Relaxed structures from a DFT study of In on Si's site in HfSiO4 (I41/amd)

They can include metastable forms and reference structures, such as a clean host or a free molecule. Learned potentials proposed many of the starting structures, and made any amorphous part.

A periodic cell (Hf42InO168Si41, charge -2, atomic moments summing to 0.7 μB), relaxed in r2SCAN:
252
Lattice="-13.1625 0 5.9708 -6.5812 -13.1625 0 3.2906 3.2906 14.927" pbc="T T T"
O -4.493 -8.224 0.317
Si -3.288 -4.939 0.744
O -6.59 -10.302 0.959
O -3.285 -6.155 1.824
O -3.3 -3.723 1.822
O -9.881 -12.735 1.861
In -6.898 -11.953 2.232
Si -6.578 -4.952 2.232
Hf -3.284 -1.642 2.242
O -5.361 -8.238 2.647
O -1.24 -1.742 2.636
O -7.806 -8.259 2.683
O -5.364 -1.648 2.653
O -11.97 -11.503 3.339
O -7.794 -4.932 3.314
O -5.362 -4.933 3.316
O -7.965 -11.079 3.716
Si -6.57 -8.227 3.735
Hf -9.864 -4.941 3.719
Hf -3.292 -4.931 3.721
Si -6.578 -1.641 3.732
Hf -9.884 -11.493 3.856
O -9.83 -2.869 4.103
O -10.003 -9.407 4.178
O -9.862 -6.99 4.162
O -3.295 -6.995 4.152
O -3.306 -2.868 4.158
O -3.279 -0.434 4.165
O -13.165 -9.44 4.818
O -13.158 -7.015 4.812
O -6.584 -6.975 4.79
O -6.578 -2.857 4.809
O -6.576 -0.426 4.813
O -0.053 -0.429 4.823
O -6.486 -9.355 4.904
Hf -13.173 -11.516 5.229
Si -9.897 -8.201 5.246
Hf -13.155 -4.952 5.23
Hf -6.581 -4.927 5.216
Si -9.85 -1.672 5.204
Si -3.295 -1.651 5.237
Hf -6.599 -11.45 5.256
O -17.572 -11.351 5.53
O -11.079 -4.94 5.633
O -8.651 -4.922 5.638
O -4.507 -4.931 5.636
O -2.071 -4.926 5.633
O -15.206 -11.523 5.659
O -11.124 -11.514 5.694
O -8.685 -11.596 5.828
O -15.231 -8.227 6.298
O -11.101 -8.192 6.34
O -8.667 -8.233 6.312
O -4.485 -8.192 6.335
O -11.051 -1.812 6.271
O -2.091 -1.657 6.329
O -8.637 -1.636 6.286
O -4.514 -1.642 6.314
O -19.171 -12.896 6.642
Hf -13.14 -1.644 6.598
Si -16.46 -11.494 6.71
Hf -13.171 -8.233 6.731
Hf -6.576 -8.208 6.722
Si -9.867 -4.931 6.718
Si -3.288 -4.931 6.71
Hf -6.585 -1.637 6.723
Si -9.934 -11.533 6.805
O -13.17 -10.296 7.147
O -13.166 -6.169 7.138
O -6.587 -6.139 7.124
O -13.141 -3.75 7.1
O -6.582 -3.71 7.131
O -6.583 0.428 7.147
O -6.605 -10.275 7.168
O -0.001 0.419 7.16
O -16.457 -10.293 7.806
O -9.869 -6.15 7.798
O -3.278 -6.144 7.791
O -9.851 -3.727 7.81
O -3.297 -3.718 7.794
O -9.913 0.423 7.755
O -9.938 -10.297 7.858
O -3.389 0.418 7.881
Si -13.188 -11.516 8.226
Si -6.604 -11.515 8.213
Hf -16.467 -8.237 8.21
Hf -9.879 -8.222 8.227
Hf -3.285 -8.221 8.211
Si -13.159 -4.937 8.202
Si -6.583 -4.927 8.206
Hf -9.895 -1.634 8.192
Hf -3.301 -1.646 8.23
O -14.385 -8.223 8.629
O -11.951 -8.222 8.644
O -7.806 -8.214 8.632
O -5.363 -8.212 8.632
O -5.376 -1.656 8.633
O -11.947 -1.646 8.613
O -7.809 -1.645 8.62
O -1.225 -1.646 8.627
O -14.395 -11.519 9.302
O -11.971 -11.508 9.314
O -14.376 -4.93 9.283
O -11.944 -4.937 9.287
O -7.794 -4.935 9.29
O -5.363 -4.936 9.277
O -1.24 1.64 9.298
O 1.205 1.654 9.272
O -18.504 -11.484 9.501
Hf -16.552 -11.508 9.741
Si -13.173 -8.22 9.712
Si -6.585 -8.222 9.705
Hf -9.868 -4.927 9.698
Hf -3.285 -4.93 9.684
Si -13.179 -1.626 9.678
Si -6.598 -1.647 9.704
Si -0.002 -1.646 9.695
Hf -3.321 1.645 9.742
O -16.447 -9.423 10.133
O -9.867 -9.436 10.143
O -9.868 -7.004 10.124
O -3.277 -7.008 10.097
O -9.877 -2.865 10.121
O -3.292 -2.855 10.111
O -9.871 -0.432 10.112
O -3.294 -0.429 10.146
O -13.167 -9.433 10.795
O -6.584 -9.446 10.774
O -13.168 -6.999 10.785
O -6.589 -7.005 10.781
O -6.596 -2.865 10.781
O -13.154 -2.849 10.771
O -6.588 -0.436 10.788
O -0.014 -0.433 10.777
Hf -13.187 -11.517 11.185
Si -16.448 -8.209 11.206
Si -9.862 -8.215 11.211
Si -3.294 -8.226 11.179
Hf -13.159 -4.917 11.186
Hf -6.578 -4.939 11.193
Si -3.292 -1.652 11.209
Si -9.876 -1.641 11.191
Hf -0.015 1.641 11.178
O -15.224 -11.517 11.636
O -11.086 -4.937 11.606
O -8.653 -4.938 11.608
O -4.502 -4.903 11.57
O -2.063 -4.894 11.565
O -4.518 1.645 11.624
O -2.086 1.637 11.621
O -17.665 -11.502 11.714
O -4.522 -8.192 12.23
O -15.225 -8.214 12.28
O -11.081 -8.216 12.284
O -8.646 -8.219 12.29
O -4.512 -1.657 12.278
O -2.072 -1.655 12.279
O -11.088 -1.635 12.276
O -8.659 -1.646 12.274
Si -3.28 -4.901 12.646
Hf -13.154 -8.222 12.689
Hf -6.559 -8.233 12.701
Si -9.87 -4.94 12.685
Hf -13.171 -1.623 12.672
Hf -6.582 -1.649 12.687
Hf 0 -1.644 12.685
Si -9.843 1.649 12.722
Si -3.3 1.637 12.702
O -13.153 -10.298 13.104
O -6.591 -10.314 13.075
O -6.571 -6.153 13.101
O -13.152 -6.146 13.096
O -13.156 -3.711 13.089
O -6.578 -3.725 13.095
O -6.578 0.423 13.103
O 0.001 0.424 13.099
O -3.265 -6.137 13.664
O -3.288 -3.704 13.738
O -16.412 -10.294 13.795
O -9.872 -10.304 13.775
O -9.868 -6.154 13.767
O -9.872 -3.723 13.762
O -9.836 0.425 13.793
O -3.294 0.42 13.776
Hf -3.221 -8.232 14.133
Hf -9.854 -8.229 14.189
Si -13.152 -4.926 14.169
Si -6.577 -4.937 14.182
Hf -9.873 -1.654 14.18
Hf -3.29 -1.67 14.201
Si -6.57 1.643 14.175
Si -0.002 1.648 14.171
O -5.359 -8.28 14.583
O -14.369 -8.225 14.591
O -11.936 -8.228 14.593
O -7.785 -8.234 14.611
O -7.797 -1.667 14.588
O -5.368 -1.653 14.589
O -11.945 -1.648 14.593
O -1.211 -1.644 14.59
O -14.372 -4.927 15.241
O 1.212 1.659 15.246
O -11.938 -4.93 15.252
O -7.8 -4.935 15.252
O -5.367 -4.93 15.259
O -7.783 1.644 15.255
O -5.356 1.64 15.258
O -1.218 1.648 15.252
Hf -3.286 -5.055 15.639
Si -13.153 -8.23 15.671
Si -6.558 -8.234 15.694
Hf -9.861 -4.939 15.674
Si -6.582 -1.662 15.669
Hf -9.872 1.627 15.655
Hf -3.284 1.638 15.681
O -16.465 -9.452 16.084
O -9.865 -9.444 16.091
O -9.871 -7.012 16.086
O -9.871 -2.876 16.08
O -3.29 -2.868 16.08
O -9.862 -0.457 16.073
O -3.288 -0.43 16.093
O -13.155 -9.451 16.742
O -13.155 -7.004 16.736
O -13.157 -2.859 16.746
O -6.581 -0.437 16.736
O -6.585 -7.001 16.75
O -6.579 -2.871 16.755
Si -9.87 -8.226 17.172
Hf -6.569 -4.957 17.18
Hf -13.149 -4.929 17.153
Si -9.868 -1.663 17.162
Hf -6.58 1.639 17.153
O -11.11 1.527 17.493
O -8.661 1.589 17.534
O -11.078 -4.931 17.573
O -8.657 -4.926 17.571
O -4.503 1.655 17.578
O -15.218 -8.234 18.198
O -11.095 -8.228 18.24
O -11.087 -1.66 18.238
O -8.651 -1.66 18.239
Si -9.907 1.583 18.577
Hf -13.149 -8.209 18.65
Si -9.865 -4.939 18.657
O -13.119 -6.119 19.029
O -13.156 -3.705 19.067
O -6.606 2.857 19.074
O -10.022 2.837 19.536
O -9.872 0.394 19.691
Si -13.152 -4.929 20.139
O -11.942 -1.649 20.562

A periodic cell (Hf16InO64Si15, charge -3), relaxed in r2SCAN:
96
Lattice="6.5812 -6.5812 5.9708 6.5812 6.5812 5.9708 -6.5812 -6.5812 5.9708" pbc="T T T"
O 1.166 -1.639 2.647
O -1.271 -1.705 2.671
Si -0.047 -1.681 3.741
Hf 3.202 1.706 3.747
O 3.261 -2.866 4.152
O 3.29 -0.435 4.155
O -0.007 -2.929 4.789
O -0.046 -0.485 4.842
Hf 0.002 -5.053 5.194
Si 3.285 -1.65 5.233
O -4.479 -5.043 5.63
O -2.065 -4.952 5.632
O 4.452 -4.912 5.612
O 2.038 1.561 5.634
O 4.465 1.627 5.641
O 2.049 -4.953 5.653
O 2.074 -1.678 6.305
O 4.498 -1.679 6.313
Hf 6.525 4.911 6.645
Si -3.272 -4.962 6.716
Si 3.278 -4.965 6.728
Hf 6.592 -1.761 6.742
Hf -0.002 -1.663 6.692
Si 3.249 1.584 6.712
O 6.402 -6.296 6.903
O 6.682 -3.746 6.98
O -0.032 -6.168 7.111
O -0.017 -3.751 7.117
O 6.512 0.402 7.1
O 6.536 2.822 7.143
O 3.272 -6.203 7.77
O -3.231 -6.148 7.815
O 3.283 -3.763 7.817
O -3.348 -3.722 7.77
O 3.288 0.371 7.797
O 3.249 2.798 7.801
Hf 3.255 -8.268 8.189
Hf -3.344 -8.199 8.241
Si -0.028 -4.954 8.208
Hf 3.352 -1.711 8.233
Si 6.55 1.587 8.194
In 7.192 -5.205 8.457
O 7.798 -1.496 8.539
O -1.25 -8.24 8.631
O 1.202 -8.223 8.619
O 5.425 -1.848 8.632
O -1.212 -1.683 8.554
O 1.241 -1.733 8.604
O -1.26 -4.963 9.275
O 1.187 -4.983 9.282
O 5.346 1.564 9.293
O 7.772 1.61 9.277
O 5.306 -4.968 9.467
Si -0.006 -1.715 9.642
Si -0.018 -8.246 9.69
Hf 3.353 -4.973 9.74
Hf 3.264 1.594 9.7
Hf 9.854 1.64 9.717
Si 6.684 -2 9.763
O 7.609 -3.432 9.913
O 3.265 -9.495 10.114
O 3.268 -7.056 10.095
O 10.062 -2.825 10.079
O 3.324 -0.48 10.101
O 9.843 -0.421 10.149
O 3.241 -2.896 10.167
O -0.017 -9.486 10.708
O -0.045 -2.916 10.745
O -0.027 -0.482 10.666
O -0.031 -7.035 10.762
O 6.692 -0.571 10.761
O 5.85 -2.76 11.075
Si 3.282 -8.262 11.173
Hf -0.044 -4.992 11.185
Hf 6.484 -4.775 11.207
Si 3.26 -1.661 11.221
Si 9.843 -1.669 11.187
Hf -0.034 -11.557 11.252
O 2.01 -4.97 11.64
O 4.437 -5.001 11.711
O 2.072 -8.229 12.237
O 8.61 -1.753 12.246
O 2.002 -1.665 12.249
O 4.488 -8.26 12.254
O 11.028 -1.693 12.292
O 4.359 -1.476 12.404
Si 3.205 -4.945 12.729
Hf 6.471 -1.655 12.688
O 6.572 -6.191 13.134
O 6.601 -3.732 13.173
O 3.242 -6.154 13.808
O 3.221 -3.71 13.782
Hf 3.248 -8.219 14.162
Si 6.57 -4.984 14.207
O 5.323 -4.956 15.247
O 7.796 -4.996 15.271

A periodic cell (Hf16InO64Si15, charge +3), relaxed in HSE06:
96
Lattice="6.5812 -6.5812 5.9708 6.5812 6.5812 5.9708 -6.5812 -6.5812 5.9708" pbc="T T T"
O -1.201 -1.567 2.603
O 1.188 -1.593 2.611
Si -0.01 -1.613 3.717
Hf 3.401 1.532 3.885
O 3.267 -2.916 4.132
O 3.294 -0.507 4.162
O -0.018 -2.855 4.762
O -0.036 -0.434 4.82
Hf 0.024 -4.925 5.21
Si 3.236 -1.717 5.219
O 4.466 -5.071 5.556
O -2.135 -4.983 5.565
O 2.068 -4.943 5.623
O 2.165 1.614 5.746
O 4.59 1.59 5.69
O -4.721 -4.965 6.027
O 2.043 -1.696 6.311
O 4.453 -1.654 6.284
Hf 6.451 -1.507 6.634
Si -3.226 -5.054 6.722
Si 3.287 -4.977 6.693
Hf -0.011 -1.637 6.706
Hf 6.577 4.777 6.737
Si 3.384 1.62 6.774
O 6.102 -3.84 6.979
O -0.021 -6.141 7.102
O -0.045 -3.714 7.109
O 6.649 0.432 7.118
O 6.605 2.82 7.117
O -3.174 -6.2 7.834
O 3.241 -6.171 7.794
O -3.227 -3.759 7.77
O 3.3 -3.753 7.764
O 3.359 0.406 7.834
O 3.393 2.845 7.821
O 5.723 -5.203 7.961
In 7.842 -3.885 7.969
Hf -3.279 -8.272 8.197
Hf 3.269 -8.235 8.204
Si -0.012 -4.93 8.175
Hf 3.249 -1.679 8.217
Si 6.618 1.623 8.211
O -1.212 -8.247 8.599
O 1.208 -8.219 8.608
O 7.752 -1.834 8.593
O 5.352 -1.588 8.589
O -1.187 -1.57 8.67
O 1.207 -1.6 8.662
O 5.358 -4.941 9.16
O -1.177 -4.924 9.297
O 1.2 -4.921 9.257
O 5.406 1.623 9.268
O 7.821 1.633 9.27
O 7.955 -5.083 9.504
Hf 3.359 1.623 9.642
Si -0.006 -8.209 9.665
Hf 3.205 -4.959 9.678
Si 6.519 -1.654 9.703
Hf 9.861 1.617 9.66
Si 0.022 -1.584 9.76
O 3.263 -9.489 10.137
O 3.248 -7.05 10.13
O 3.284 -2.865 10.089
O 9.895 -2.893 10.097
O 9.823 -0.471 10.079
O 3.234 -0.421 10.151
O 6.532 -2.901 10.722
O 6.616 -0.44 10.749
O -0.02 -9.404 10.773
O -0.022 -6.994 10.75
O 0.009 -2.845 10.784
O 0.008 -0.409 10.925
Hf -0.096 -11.463 11.025
Hf 0.054 -4.918 11.148
Si 3.248 -8.271 11.206
Hf 6.712 -4.962 11.201
Si 3.276 -1.664 11.19
Si 9.868 -1.682 11.179
O 4.551 -4.955 11.504
O 2.107 -4.938 11.585
O 4.504 -1.667 12.246
O 2.024 -8.338 12.296
O 4.474 -8.235 12.285
O 2.068 -1.671 12.281
O 8.661 -1.691 12.26
O 11.091 -1.646 12.253
Si 3.367 -4.942 12.621
Hf 6.579 -1.651 12.669
O 6.638 -6.152 13.095
O 6.648 -3.722 13.076
O 3.316 -6.159 13.71
O 3.337 -3.751 13.72
Si 6.643 -4.928 14.14
Hf 3.401 -8.161 14.189
O 5.396 -4.935 15.192
O 7.818 -4.923 15.284

A periodic cell (Hf16InO64Si15, charge +2, net moment 1 μB), relaxed in HSE06:
96
Lattice="6.5812 -6.5812 5.9708 6.5812 6.5812 5.9708 -6.5812 -6.5812 5.9708" pbc="T T T"
O -1.208 -1.668 2.637
O 1.183 -1.577 2.619
Si -0.006 -1.637 3.735
Hf 3.407 1.558 3.889
O 3.27 -2.897 4.126
O 3.295 -0.492 4.154
O 0.011 -2.874 4.78
O -0.034 -0.466 4.852
Hf 0.027 -4.93 5.214
Si 3.237 -1.697 5.216
O 4.482 -5.047 5.571
O -2.142 -4.943 5.595
O 2.079 -4.926 5.631
O 4.594 1.608 5.693
O 2.167 1.624 5.779
O -4.714 -5.006 5.972
O 2.049 -1.693 6.318
O 4.449 -1.611 6.27
Hf 6.483 -1.559 6.547
Si -3.265 -5.027 6.732
Si 3.306 -4.965 6.698
Hf -0.007 -1.638 6.736
Hf 6.571 4.799 6.742
O 6.245 -3.587 6.79
Si 3.394 1.627 6.787
O -0.018 -6.123 7.087
O -0.027 -3.705 7.117
O 6.651 0.432 7.115
O 6.616 2.831 7.125
O -3.19 -6.186 7.831
O 3.229 -6.164 7.787
O -3.361 -3.757 7.792
O 3.35 -3.752 7.779
O 3.372 0.417 7.849
O 3.402 2.85 7.834
In 7.643 -4.036 8.031
O 5.837 -5.678 8.113
Hf -3.283 -8.253 8.188
Hf 3.278 -8.227 8.196
Si 0.001 -4.922 8.177
Hf 3.275 -1.67 8.216
Si 6.618 1.614 8.208
O -1.216 -8.169 8.539
O 1.216 -8.132 8.539
O 7.772 -1.881 8.602
O 5.352 -1.59 8.585
O -1.198 -1.568 8.674
O 1.207 -1.583 8.674
O 5.388 -5.19 9.23
O -1.176 -4.901 9.285
O 1.215 -4.916 9.255
O 5.409 1.625 9.28
O 7.822 1.63 9.276
Si 0 -8.126 9.585
O 7.976 -5.112 9.582
Hf 3.232 -4.962 9.675
Si 6.531 -1.669 9.675
Hf 3.349 1.628 9.666
Hf 9.871 1.622 9.671
Si 0.012 -1.552 9.77
O 3.238 -9.479 10.137
O 3.282 -7.046 10.117
O 3.285 -2.868 10.091
O 9.932 -2.888 10.111
O 9.823 -0.466 10.079
O 3.243 -0.42 10.151
O 0.012 -9.357 10.598
O -0.018 -6.95 10.705
O 6.516 -2.921 10.701
O 6.624 -0.455 10.736
O 0.007 -2.822 10.794
O -0.006 -0.38 10.935
Hf -0.087 -11.363 11.059
Si 3.266 -8.258 11.2
Hf 6.704 -4.981 11.227
Hf 0.064 -4.901 11.161
Si 3.27 -1.663 11.185
Si 9.881 -1.672 11.178
O 4.548 -4.946 11.528
O 2.115 -4.938 11.583
O 4.5 -1.667 12.231
O 8.664 -1.704 12.238
O 2.047 -8.257 12.275
O 4.483 -8.267 12.291
O 2.065 -1.665 12.282
O 11.092 -1.627 12.268
Si 3.359 -4.94 12.636
Hf 6.58 -1.639 12.629
O 6.627 -6.139 13.111
O 6.641 -3.705 13.084
O 3.32 -6.156 13.721
O 3.325 -3.742 13.728
Hf 3.358 -8.184 14.182
Si 6.638 -4.91 14.157
O 5.39 -4.912 15.198
O 7.826 -4.916 15.275

A periodic cell (Hf16InO64Si15, charge +1), relaxed in HSE06:
96
Lattice="6.5812 -6.5812 5.9708 6.5812 6.5812 5.9708 -6.5812 -6.5812 5.9708" pbc="T T T"
O -1.249 -1.751 2.713
O 1.185 -1.598 2.683
O 1.436 1.422 3.666
Si -0.025 -1.657 3.772
Hf 3.436 1.586 3.885
O 3.267 -2.887 4.129
O 3.319 -0.475 4.162
O 0.006 -2.889 4.825
O -0.043 -0.487 4.895
Hf 0.003 -4.939 5.222
Si 3.246 -1.682 5.223
O 4.44 -5.011 5.538
O -2.166 -4.931 5.627
O 2.047 -4.928 5.623
O 4.607 1.631 5.704
O 2.173 1.632 5.811
O -4.725 -4.998 5.948
O 2.05 -1.683 6.323
O 4.456 -1.581 6.278
Hf 6.512 -1.518 6.567
Si 3.281 -4.96 6.674
Si -3.311 -4.998 6.756
O 6.219 -3.504 6.777
Hf -0.013 -1.654 6.758
Si 3.412 1.632 6.804
Hf 6.527 4.978 6.826
O -0.014 -6.13 7.098
O -0.006 -3.715 7.136
O 6.648 0.495 7.122
O 6.609 2.916 7.146
O 3.208 -6.18 7.739
O 6.082 -6.015 7.662
O -3.2 -6.18 7.838
O -3.436 -3.765 7.835
O 3.345 -3.749 7.756
O 3.376 0.42 7.867
O 3.39 2.852 7.857
In 7.377 -4.274 8.084
Hf -3.3 -8.246 8.202
Hf 3.272 -8.238 8.207
Si 0.05 -4.931 8.197
Hf 3.275 -1.663 8.216
Si 6.599 1.689 8.21
O -1.224 -8.158 8.544
O 1.209 -8.127 8.541
O 7.751 -1.884 8.588
O 5.338 -1.567 8.595
O -1.217 -1.579 8.677
O 1.195 -1.578 8.683
O 5.478 -5.402 8.894
O -1.134 -4.884 9.298
O 1.281 -4.917 9.256
O 5.394 1.641 9.3
O 7.809 1.655 9.276
Si -0.006 -8.107 9.597
Hf 3.358 -4.992 9.596
Hf 9.858 1.632 9.65
Si 6.53 -1.687 9.67
Hf 3.323 1.63 9.695
Si -0.009 -1.545 9.78
O 3.289 -7.049 10.102
O 3.294 -2.875 10.084
O 9.93 -2.883 10.126
O 9.801 -0.46 10.08
O 3.202 -9.481 10.157
O 3.227 -0.427 10.16
O 0.014 -9.346 10.597
O -0.01 -6.921 10.71
O 6.5 -2.97 10.664
O 6.61 -0.482 10.75
O 0.003 -2.786 10.821
O -0.036 -0.352 10.92
Hf -0.116 -11.357 11.105
Si 3.263 -8.249 11.203
Hf 6.727 -5.018 11.249
Hf 0.104 -4.846 11.186
Si 3.248 -1.675 11.193
Si 9.863 -1.664 11.185
O 4.583 -4.968 11.48
O 2.152 -4.933 11.564
O 4.488 -1.678 12.233
O 8.638 -1.717 12.234
O 4.475 -8.289 12.298
O 2.048 -8.205 12.273
O 2.05 -1.64 12.304
O 11.062 -1.628 12.289
Si 3.388 -4.946 12.611
Hf 6.564 -1.644 12.643
O 6.626 -6.142 13.135
O 6.631 -3.708 13.09
O 3.345 -6.157 13.71
O 3.355 -3.742 13.706
Hf 3.305 -8.216 14.181
Si 6.633 -4.904 14.178
O 5.38 -4.899 15.21
O 7.82 -4.912 15.289

A periodic cell (Hf16InO64Si15, net moment 1 μB), relaxed in HSE06:
96
Lattice="6.5812 -6.5812 5.9708 6.5812 6.5812 5.9708 -6.5812 -6.5812 5.9708" pbc="T T T"
O -1.191 -1.604 2.668
O 1.202 -1.608 2.669
Si 0.006 -1.646 3.767
Hf 3.296 1.649 3.797
O 3.29 -2.847 4.149
O 3.325 -0.434 4.15
O 0.005 -2.879 4.803
O 0.006 -0.458 4.853
Hf 0.005 -4.949 5.24
Si 3.297 -1.64 5.226
O -4.49 -4.905 5.6
O 4.504 -4.908 5.604
O -2.074 -4.936 5.662
O 2.086 -4.936 5.661
O 4.537 1.649 5.67
O 2.107 1.66 5.758
O 2.088 -1.642 6.303
O 4.51 -1.626 6.292
O 6.601 -6.395 6.56
Si -3.307 -4.925 6.716
Si 3.318 -4.925 6.717
Hf 6.587 -1.657 6.66
Hf 0.005 -1.649 6.703
O 6.589 -3.656 6.845
Si 3.34 1.65 6.77
Hf 6.587 4.766 6.794
O 0.006 -6.133 7.117
O 0.006 -3.72 7.124
O 6.586 0.385 7.149
O 6.586 2.769 7.179
O -3.357 -6.146 7.781
O 3.367 -6.145 7.783
O -3.325 -3.723 7.798
O 3.335 -3.722 7.798
O 3.346 0.431 7.834
O 3.373 2.869 7.833
In 6.578 -5.142 8.114
Hf -3.279 -8.213 8.212
Hf 3.29 -8.213 8.213
Si 0.004 -4.926 8.203
Hf 3.318 -1.655 8.211
Si 6.587 1.557 8.249
O -1.212 -8.142 8.572
O 1.223 -8.142 8.572
O -1.214 -1.704 8.602
O 1.223 -1.701 8.605
O 5.376 -1.689 8.621
O 7.797 -1.688 8.621
O -1.2 -4.917 9.282
O 1.208 -4.917 9.283
O 5.38 1.603 9.32
O 7.793 1.603 9.32
O 5.27 -4.988 9.546
O 7.897 -4.989 9.541
Si 0.005 -8.128 9.626
Si 0.004 -1.706 9.646
Si 6.586 -1.671 9.692
Hf 3.31 1.648 9.72
Hf 9.863 1.648 9.721
Hf 3.29 -4.931 9.771
O 3.305 -9.427 10.118
O 3.265 -7.015 10.121
O 3.271 -2.854 10.124
O 9.902 -2.854 10.125
O 3.269 -0.437 10.13
O 9.903 -0.437 10.13
O -0.016 -0.277 10.47
O 0.005 -9.359 10.637
O 0.005 -6.966 10.751
O 6.587 -2.853 10.792
O 0.006 -2.807 10.816
O 6.586 -0.445 10.763
Hf 0.007 -11.379 11.053
Si 3.294 -8.221 11.196
Hf 0.004 -4.955 11.193
Hf 6.586 -4.934 11.237
Si 3.272 -1.65 11.202
Si 9.901 -1.65 11.202
O 2.053 -4.932 11.641
O 4.484 -4.921 11.733
O 2.081 -8.208 12.262
O 4.504 -8.222 12.274
O 2.061 -1.694 12.276
O 11.113 -1.69 12.277
O 4.488 -1.642 12.27
O 8.686 -1.641 12.27
Hf 6.586 -1.63 12.646
Si 3.25 -4.931 12.742
O 6.587 -6.153 13.128
O 6.588 -3.687 13.096
O 3.244 -6.151 13.806
O 3.217 -3.713 13.806
Si 6.587 -4.905 14.147
Hf 3.273 -8.237 14.181
O 5.355 -4.863 15.197
O 7.818 -4.865 15.197

A periodic cell (Hf16InO64Si15, charge -1), relaxed in HSE06:
96
Lattice="6.5812 -6.5812 5.9708 6.5812 6.5812 5.9708 -6.5812 -6.5812 5.9708" pbc="T T T"
O -1.206 -1.591 2.652
O 1.216 -1.596 2.653
Si 0.005 -1.626 3.725
Hf 3.305 1.648 3.809
O 3.298 -2.849 4.153
O 3.323 -0.431 4.153
O 0.003 -2.859 4.784
O 0.006 -0.446 4.839
Hf 0.005 -4.932 5.223
Si 3.299 -1.638 5.224
O -4.481 -4.929 5.608
O 4.492 -4.936 5.61
O -2.069 -4.934 5.663
O 2.08 -4.933 5.662
O 4.533 1.648 5.67
O 2.103 1.648 5.803
O 2.089 -1.641 6.296
O 4.507 -1.611 6.294
Hf 6.586 -1.63 6.636
Hf 6.586 4.929 6.637
Si -3.302 -4.933 6.722
Si 3.311 -4.933 6.722
Hf 0.004 -1.657 6.689
O 6.595 -6.269 6.805
O 6.583 -3.596 6.806
Si 3.349 1.649 6.785
O 0.005 -6.137 7.109
O 0.005 -3.729 7.109
O 6.586 0.44 7.148
O 6.585 2.858 7.148
O -3.336 -6.144 7.793
O 3.342 -6.143 7.795
O -3.333 -3.722 7.795
O 3.344 -3.721 7.794
O 3.369 0.428 7.845
O 3.369 2.87 7.844
Hf -3.3 -8.21 8.209
Hf 3.309 -8.209 8.21
Si 0.004 -4.933 8.197
In 6.583 -4.932 8.209
Hf 3.309 -1.656 8.208
Si 6.586 1.649 8.22
O -1.217 -8.149 8.573
O 1.226 -8.149 8.573
O -1.217 -1.717 8.573
O 1.226 -1.716 8.573
O 5.375 -1.69 8.623
O 7.796 -1.69 8.623
O -1.205 -4.933 9.269
O 1.213 -4.932 9.27
O 5.382 1.648 9.308
O 7.79 1.648 9.308
Si 0.005 -8.169 9.631
O 5.248 -4.937 9.613
O 7.921 -4.932 9.611
Si 0.004 -1.696 9.632
Si 6.586 -1.658 9.696
Hf 3.31 1.65 9.727
Hf 9.862 1.649 9.727
Hf 3.283 -4.933 9.782
O 3.296 -9.429 10.122
O 3.264 -7.012 10.125
O 3.267 -2.853 10.123
O 9.905 -2.853 10.124
O 3.293 -0.435 10.123
O 9.878 -0.436 10.122
O 0.005 -9.414 10.614
O 0.002 -0.451 10.615
O 0.005 -6.985 10.747
O 0.004 -2.881 10.747
O 6.585 -2.838 10.809
O 6.586 -0.426 10.756
Hf 0.006 -11.513 11.109
Si 3.292 -8.219 11.195
Hf 0.003 -4.933 11.194
Si 3.292 -1.646 11.194
Si 9.881 -1.646 11.194
Hf 6.586 -4.933 11.279
O 2.056 -4.932 11.642
O 4.486 -4.93 11.774
O 2.084 -8.196 12.265
O 4.502 -8.221 12.266
O 2.084 -1.673 12.264
O 11.088 -1.669 12.265
O 4.502 -1.643 12.266
O 8.67 -1.643 12.266
Hf 6.586 -1.628 12.662
Si 3.24 -4.932 12.757
O 6.585 -6.166 13.136
O 6.586 -3.699 13.136
O 3.221 -6.154 13.815
O 3.22 -3.712 13.816
Hf 3.281 -8.237 14.178
Si 6.585 -4.932 14.18
O 5.352 -4.932 15.223
O 7.82 -4.933 15.222
